Relaxed structures from a DFT study of Ag on Hf's site in HfO2 (Pca21)

They can include metastable forms and reference structures, such as a clean host or a free molecule. Learned potentials proposed many of the starting structures, and made any amorphous part.

A periodic cell (AgHf31O64, charge +1), relaxed in HSE06:
96
Lattice="10.4923 0 0 5.2462 -10.0601 0 5.2462 0 -10.1175" pbc="T T T"
Hf 13.289 -6.175 -10.109
Hf 18.508 -6.223 -10.083
Ag 10.735 -8.743 -9.946
O 6.63 -0.079 -8.981
O 14.557 -9.904 -8.869
O 19.775 -9.792 -8.931
O 11.852 -5.275 -8.821
O 17.115 -5.223 -8.835
O 9.229 -4.787 -8.841
O 14.487 -4.833 -8.848
O 11.914 -0.18 -8.842
O 16.451 -7.865 -8.325
O 8.613 -7.175 -8.268
O 13.812 -7.221 -8.336
O 11.19 -2.874 -8.322
O 5.95 -2.818 -8.334
O 8.551 -2.122 -8.268
O 13.813 -2.127 -8.3
Hf 13.05 -8.938 -7.6
Hf 18.184 -8.859 -7.594
O 11.206 -7.945 -7.634
Hf 15.557 -6.193 -7.578
Hf 7.661 -3.836 -7.586
Hf 12.929 -3.834 -7.577
Hf 10.36 -1.183 -7.571
Hf 5.057 -1.139 -7.631
Hf 10.255 -6.09 -7.49
O 9.1 -9.848 -6.364
O 6.519 -0.242 -6.389
O 14.368 -9.865 -6.341
O 6.435 -5.209 -6.316
O 11.705 -5.18 -6.282
O 9.061 -4.808 -6.308
O 14.317 -4.823 -6.317
O 11.724 -0.177 -6.293
O 7.16 -7.877 -5.779
O 12.44 -7.896 -5.79
O 15.013 -7.202 -5.789
O 7.154 -2.878 -5.772
O 12.402 -2.833 -5.786
O 9.798 -2.157 -5.777
O 4.539 -2.143 -5.8
O 9.765 -7.121 -5.651
Hf 10.653 -8.873 -5.129
Hf 8.028 -1.177 -5.093
Hf 13.298 -1.163 -5.062
Hf 15.907 -8.868 -5.048
Hf 8.006 -6.186 -5.029
Hf 13.297 -6.152 -5.029
Hf 5.406 -3.829 -5.045
Hf 10.655 -3.823 -5.003
O 14.499 -9.87 -3.851
O 9.26 -9.838 -3.826
O 6.624 -5.218 -3.773
O 11.907 -5.211 -3.774
O 9.266 -4.841 -3.781
O 14.521 -4.845 -3.781
O 6.628 -0.191 -3.839
O 11.896 -0.215 -3.733
O 5.953 -7.902 -3.252
O 11.174 -7.887 -3.296
O 13.826 -7.214 -3.265
O 3.327 -2.178 -3.267
O 8.558 -2.215 -3.311
O 8.523 -7.166 -3.202
O 5.942 -2.854 -3.246
O 11.193 -2.876 -3.211
Hf 5.065 -1.155 -2.562
Hf 7.711 -8.858 -2.525
Hf 12.918 -8.898 -2.549
Hf 5.075 -6.232 -2.517
Hf 10.317 -6.211 -2.54
Hf 7.683 -3.869 -2.522
Hf 12.943 -3.86 -2.503
Hf 10.202 -1.19 -2.545
O 14.182 -10.022 -1.395
O 1.316 -0.355 -1.378
O 9.067 -9.885 -1.275
O 11.688 -5.243 -1.255
O 3.834 -4.915 -1.253
O 9.08 -4.841 -1.258
O 6.394 -0.187 -1.271
O 6.466 -5.244 -1.25
O 7.106 -7.923 -0.664
O 12.389 -7.889 -0.734
O 4.536 -7.219 -0.669
O 9.721 -7.233 -0.75
O 1.948 -2.922 -0.675
O 7.15 -2.877 -0.72
O 4.534 -2.211 -0.748
O 9.777 -2.19 -0.726
Hf 10.656 -8.883 -0.011
Hf 5.411 -3.889 0.001
Hf 10.653 -3.862 -0.01
Hf 2.856 -1.236 -0.005
Hf 8.015 -1.169 -0.029

A periodic cell (AgHf31O64, net moment 1 μB), relaxed in HSE06:
96
Lattice="10.4923 0 0 5.2462 -10.0601 0 5.2462 0 -10.1175" pbc="T T T"
Hf 13.278 -6.18 -10.108
Hf 18.506 -6.223 -10.086
Ag 10.74 -8.739 -9.925
O 14.531 -9.884 -8.877
O 19.767 -9.79 -8.924
O 11.901 -0.179 -8.882
O 6.621 -0.067 -8.913
O 11.843 -5.268 -8.821
O 17.114 -5.225 -8.833
O 9.227 -4.779 -8.84
O 14.481 -4.829 -8.842
O 16.44 -7.869 -8.322
O 8.606 -7.169 -8.269
O 13.793 -7.21 -8.318
O 11.184 -2.87 -8.336
O 5.935 -2.827 -8.32
O 8.525 -2.114 -8.279
O 13.803 -2.118 -8.293
Hf 13.038 -8.933 -7.576
Hf 18.175 -8.869 -7.616
O 11.194 -7.936 -7.643
Hf 15.55 -6.195 -7.574
Hf 7.66 -3.825 -7.586
Hf 12.925 -3.832 -7.58
Hf 10.331 -1.183 -7.607
Hf 5.066 -1.13 -7.628
Hf 10.244 -6.082 -7.488
O 9.098 -9.842 -6.367
O 6.512 -0.238 -6.355
O 11.72 -0.18 -6.37
O 14.367 -9.873 -6.334
O 6.422 -5.206 -6.312
O 11.694 -5.176 -6.281
O 9.047 -4.82 -6.301
O 14.306 -4.821 -6.314
O 7.159 -7.88 -5.799
O 12.438 -7.895 -5.762
O 15.012 -7.197 -5.787
O 7.161 -2.877 -5.762
O 12.399 -2.838 -5.789
O 9.798 -2.169 -5.804
O 4.548 -2.147 -5.807
O 9.768 -7.126 -5.644
Hf 10.658 -8.878 -5.112
Hf 15.915 -8.894 -5.077
Hf 8.049 -1.188 -5.061
Hf 13.293 -1.16 -5.089
Hf 8.004 -6.213 -5.007
Hf 13.297 -6.157 -5.022
Hf 5.404 -3.832 -5.047
Hf 10.653 -3.82 -4.994
O 11.889 -0.174 -3.868
O 9.262 -9.861 -3.829
O 14.52 -9.868 -3.839
O 6.634 -5.214 -3.768
O 11.91 -5.207 -3.77
O 9.272 -4.855 -3.775
O 14.532 -4.849 -3.777
O 6.641 -0.192 -3.827
O 5.946 -7.907 -3.261
O 11.176 -7.898 -3.276
O 3.325 -2.182 -3.286
O 8.591 -2.215 -3.302
O 8.518 -7.198 -3.18
O 13.821 -7.205 -3.249
O 5.951 -2.851 -3.248
O 11.203 -2.863 -3.214
Hf 5.067 -1.158 -2.561
Hf 7.657 -8.953 -2.527
Hf 12.939 -8.909 -2.547
Hf 5.086 -6.241 -2.515
Hf 10.301 -6.232 -2.529
Hf 7.699 -3.854 -2.525
Hf 12.945 -3.855 -2.498
Hf 10.312 -1.139 -2.494
O 14.201 -10.017 -1.389
O 1.379 -0.391 -1.39
O 9.112 -9.848 -1.279
O 11.687 -5.253 -1.257
O 3.835 -4.916 -1.252
O 9.075 -4.837 -1.255
O 6.413 -0.194 -1.284
O 6.46 -5.236 -1.248
O 4.509 -2.199 -0.761
O 7.107 -7.921 -0.659
O 12.399 -7.897 -0.727
O 4.542 -7.218 -0.664
O 9.74 -7.205 -0.712
O 1.95 -2.944 -0.659
O 7.145 -2.869 -0.724
O 9.789 -2.194 -0.713
Hf 2.787 -1.175 -0.054
Hf 10.656 -8.893 -0.024
Hf 5.398 -3.874 -0.012
Hf 10.655 -3.871 -0.006
Hf 8.029 -1.168 -0.039

A periodic cell (AgHf31O64, charge -1, net moment 2 μB), relaxed in HSE06:
96
Lattice="10.4923 0 0 5.2462 -10.0601 0 5.2462 0 -10.1175" pbc="T T T"
Hf 18.534 -6.215 -10.109
Hf 15.913 -3.866 -10.113
Ag 10.734 -8.762 -9.93
O 14.518 -9.872 -8.863
O 19.719 -9.874 -8.857
O 11.88 -0.196 -8.87
O 11.875 -5.239 -8.844
O 17.129 -5.226 -8.841
O 9.253 -4.806 -8.848
O 14.507 -4.835 -8.846
O 6.665 -0.206 -8.823
O 16.44 -7.892 -8.303
O 8.569 -7.172 -8.281
O 13.812 -7.205 -8.314
O 5.938 -2.86 -8.297
O 11.193 -2.87 -8.314
O 8.56 -2.157 -8.291
O 13.814 -2.166 -8.29
O 11.193 -7.902 -8.041
Hf 12.977 -8.908 -7.57
Hf 18.194 -8.89 -7.613
Hf 15.563 -6.203 -7.584
Hf 10.281 -6.143 -7.552
Hf 12.938 -3.854 -7.579
Hf 7.679 -3.845 -7.586
Hf 10.32 -1.179 -7.605
Hf 5.07 -1.149 -7.605
O 11.721 -0.193 -6.354
O 9.096 -9.856 -6.331
O 14.35 -9.879 -6.332
O 6.445 -5.22 -6.316
O 11.698 -5.205 -6.305
O 9.068 -4.835 -6.312
O 14.32 -4.84 -6.318
O 6.477 -0.208 -6.314
O 7.174 -7.894 -5.788
O 15.033 -7.201 -5.786
O 7.168 -2.869 -5.767
O 12.413 -2.857 -5.772
O 4.548 -2.164 -5.779
O 9.799 -2.171 -5.79
O 12.441 -7.909 -5.735
O 9.794 -7.171 -5.729
Hf 10.671 -8.88 -5.066
Hf 15.921 -8.895 -5.075
Hf 8.052 -1.181 -5.052
Hf 13.296 -1.166 -5.068
Hf 8.031 -6.217 -5.034
Hf 13.294 -6.202 -5.038
Hf 5.414 -3.853 -5.048
Hf 10.664 -3.838 -5.024
O 9.277 -9.874 -3.804
O 14.532 -9.866 -3.823
O 6.664 -5.209 -3.788
O 11.91 -5.217 -3.784
O 9.286 -4.851 -3.788
O 14.535 -4.85 -3.785
O 6.659 -0.196 -3.793
O 11.894 -0.178 -3.842
O 5.954 -7.888 -3.277
O 3.325 -2.171 -3.256
O 8.588 -2.196 -3.283
O 11.187 -7.899 -3.245
O 8.565 -7.204 -3.229
O 13.822 -7.2 -3.241
O 5.949 -2.856 -3.246
O 11.196 -2.86 -3.226
Hf 7.667 -8.917 -2.515
Hf 12.956 -8.902 -2.523
Hf 5.085 -6.23 -2.506
Hf 10.318 -6.217 -2.526
Hf 7.702 -3.851 -2.527
Hf 12.944 -3.854 -2.514
Hf 5.076 -1.162 -2.535
Hf 10.325 -1.138 -2.489
O 14.23 -9.994 -1.355
O 9.112 -9.844 -1.27
O 6.466 -5.205 -1.264
O 11.707 -5.236 -1.264
O 3.839 -4.834 -1.262
O 9.085 -4.836 -1.264
O 1.341 -0.323 -1.344
O 6.427 -0.185 -1.268
O 7.194 -7.863 -0.747
O 12.413 -7.903 -0.709
O 9.792 -7.181 -0.705
O 4.526 -7.13 -0.71
O 1.941 -2.911 -0.676
O 7.155 -2.858 -0.724
O 4.531 -2.168 -0.728
O 9.794 -2.193 -0.707
Hf 10.655 -8.887 -0.008
Hf 8.038 -6.189 0.001
Hf 5.408 -3.858 -0.01
Hf 2.779 -1.157 -0.029
Hf 8.042 -1.162 -0.011

A periodic cell (AgHf31O64, charge +1), relaxed in DD-RSH-CAM:
96
Lattice="10.4923 0 0 5.2462 -10.0601 0 5.2462 0 -10.1175" pbc="T T T"
Hf 15.894 -8.876 -10.107
Hf 18.504 -6.244 -10.061
Hf 13.3 -6.135 -10.072
Hf 10.659 -3.874 -10.114
Ag 10.888 -8.819 -9.899
O 19.88 -9.837 -8.95
O 14.554 -9.883 -8.853
O 6.688 -0.108 -8.864
O 11.948 -0.139 -8.85
O 11.881 -5.206 -8.821
O 17.143 -5.202 -8.843
O 9.259 -4.806 -8.831
O 14.511 -4.827 -8.843
O 16.451 -7.854 -8.321
O 8.579 -7.168 -8.275
O 13.823 -7.184 -8.301
O 5.964 -2.823 -8.337
O 11.208 -2.836 -8.344
O 8.558 -2.135 -8.311
O 13.823 -2.122 -8.293
O 11.183 -7.887 -8.193
Hf 18.189 -8.845 -7.571
Hf 15.568 -6.189 -7.558
Hf 7.68 -3.832 -7.572
Hf 12.933 -3.82 -7.555
Hf 5.069 -1.175 -7.58
Hf 10.347 -1.173 -7.578
Hf 13.033 -8.868 -7.53
Hf 10.273 -6.112 -7.531
O 9.079 -9.872 -6.363
O 6.478 -0.172 -6.353
O 14.344 -9.877 -6.325
O 6.438 -5.197 -6.31
O 11.678 -5.17 -6.299
O 9.052 -4.84 -6.307
O 14.305 -4.842 -6.306
O 11.702 -0.166 -6.317
O 7.144 -7.879 -5.785
O 12.386 -7.861 -5.811
O 9.762 -7.19 -5.769
O 15.008 -7.214 -5.789
O 7.13 -2.85 -5.79
O 12.381 -2.831 -5.788
O 4.524 -2.163 -5.792
O 9.769 -2.178 -5.815
Hf 10.651 -8.88 -5.068
Hf 8.03 -1.184 -5.06
Hf 13.275 -1.166 -5.057
Hf 15.899 -8.887 -5.041
Hf 8.02 -6.21 -5.029
Hf 13.279 -6.194 -5.025
Hf 5.396 -3.845 -5.035
Hf 10.645 -3.824 -5.005
O 9.256 -9.87 -3.812
O 14.514 -9.888 -3.833
O 6.64 -5.217 -3.779
O 11.907 -5.208 -3.779
O 9.275 -4.876 -3.784
O 14.53 -4.865 -3.771
O 6.634 -0.193 -3.811
O 11.895 -0.197 -3.775
O 5.967 -7.894 -3.256
O 11.179 -7.882 -3.284
O 5.952 -2.862 -3.251
O 3.326 -2.192 -3.276
O 8.587 -2.223 -3.317
O 8.545 -7.211 -3.223
O 13.839 -7.224 -3.246
O 11.2 -2.864 -3.23
Hf 7.679 -8.912 -2.532
Hf 12.922 -8.905 -2.532
Hf 5.094 -6.238 -2.52
Hf 10.315 -6.217 -2.518
Hf 7.695 -3.86 -2.525
Hf 12.942 -3.87 -2.511
Hf 5.056 -1.18 -2.541
Hf 10.259 -1.163 -2.5
O 14.128 -10.058 -1.4
O 9.023 -9.916 -1.275
O 11.687 -5.218 -1.253
O 9.079 -4.843 -1.255
O 6.353 -0.171 -1.258
O 6.47 -5.244 -1.246
O 3.834 -4.969 -1.235
O 1.128 -0.123 -1.245
O 4.499 -2.223 -0.751
O 12.389 -7.88 -0.737
O 9.718 -7.221 -0.732
O 1.905 -2.854 -0.737
O 7.135 -2.865 -0.743
O 9.758 -2.208 -0.731
O 7.183 -7.93 -0.611
O 4.622 -7.309 -0.642
Hf 10.656 -3.851 -0.006
Hf 2.809 -1.206 -0.006
Hf 8.012 -1.18 -0.023

A periodic cell (AgHf31O64, net moment 1 μB), relaxed in DD-RSH-CAM:
96
Lattice="10.4923 0 0 5.2462 -10.0601 0 5.2462 0 -10.1175" pbc="T T T"
Hf 13.275 -6.183 -10.098
Hf 18.503 -6.228 -10.079
Ag 10.74 -8.738 -9.937
O 14.54 -9.89 -8.866
O 19.776 -9.791 -8.925
O 11.909 -0.166 -8.88
O 6.631 -0.043 -8.913
O 11.849 -5.253 -8.819
O 17.119 -5.211 -8.833
O 9.23 -4.78 -8.837
O 14.488 -4.84 -8.841
O 16.452 -7.857 -8.333
O 8.612 -7.169 -8.277
O 13.802 -7.219 -8.328
O 11.196 -2.86 -8.346
O 5.946 -2.81 -8.333
O 8.533 -2.12 -8.286
O 13.814 -2.126 -8.305
Hf 13.049 -8.935 -7.562
Hf 18.182 -8.864 -7.611
O 11.205 -7.913 -7.646
Hf 15.551 -6.197 -7.565
Hf 7.655 -3.814 -7.582
Hf 12.928 -3.828 -7.57
Hf 10.335 -1.188 -7.6
Hf 5.067 -1.124 -7.623
Hf 10.23 -6.059 -7.479
O 9.094 -9.851 -6.366
O 6.502 -0.219 -6.353
O 11.713 -0.168 -6.37
O 14.363 -9.889 -6.327
O 6.409 -5.192 -6.31
O 11.676 -5.156 -6.279
O 9.031 -4.826 -6.296
O 14.29 -4.838 -6.311
O 7.149 -7.871 -5.809
O 12.426 -7.886 -5.769
O 15.005 -7.212 -5.799
O 7.147 -2.864 -5.774
O 12.39 -2.824 -5.799
O 4.537 -2.159 -5.821
O 9.789 -2.178 -5.811
O 9.755 -7.137 -5.667
Hf 10.661 -8.871 -5.098
Hf 15.918 -8.894 -5.066
Hf 13.296 -1.162 -5.084
Hf 8.002 -6.221 -5
Hf 13.292 -6.177 -5.016
Hf 5.398 -3.831 -5.039
Hf 10.653 -3.812 -4.983
Hf 8.048 -1.196 -5.05
O 11.903 -0.161 -3.869
O 9.274 -9.877 -3.822
O 14.532 -9.883 -3.836
O 6.646 -5.206 -3.766
O 11.921 -5.199 -3.769
O 9.283 -4.87 -3.772
O 14.543 -4.865 -3.774
O 6.652 -0.183 -3.821
O 5.957 -7.899 -3.264
O 11.186 -7.889 -3.285
O 13.833 -7.217 -3.253
O 5.959 -2.846 -3.257
O 3.338 -2.194 -3.297
O 8.602 -2.232 -3.317
O 8.532 -7.212 -3.196
O 11.215 -2.857 -3.222
Hf 5.07 -1.166 -2.55
Hf 7.66 -8.954 -2.523
Hf 12.941 -8.91 -2.537
Hf 5.087 -6.245 -2.507
Hf 10.303 -6.235 -2.519
Hf 7.699 -3.853 -2.52
Hf 12.952 -3.856 -2.494
Hf 10.314 -1.149 -2.487
O 14.186 -10.042 -1.396
O 1.381 -0.394 -1.396
O 9.104 -9.857 -1.272
O 11.68 -5.241 -1.255
O 9.066 -4.849 -1.253
O 6.403 -0.182 -1.28
O 6.453 -5.229 -1.244
O 3.828 -4.927 -1.249
O 4.499 -2.205 -0.767
O 7.091 -7.915 -0.662
O 12.389 -7.888 -0.736
O 4.532 -7.237 -0.671
O 9.729 -7.213 -0.72
O 1.943 -2.938 -0.669
O 7.134 -2.86 -0.736
O 9.779 -2.206 -0.723
Hf 10.653 -8.89 -0.015
Hf 5.397 -3.869 -0.008
Hf 10.656 -3.867 0.001
Hf 2.782 -1.177 -0.048
Hf 8.023 -1.171 -0.031
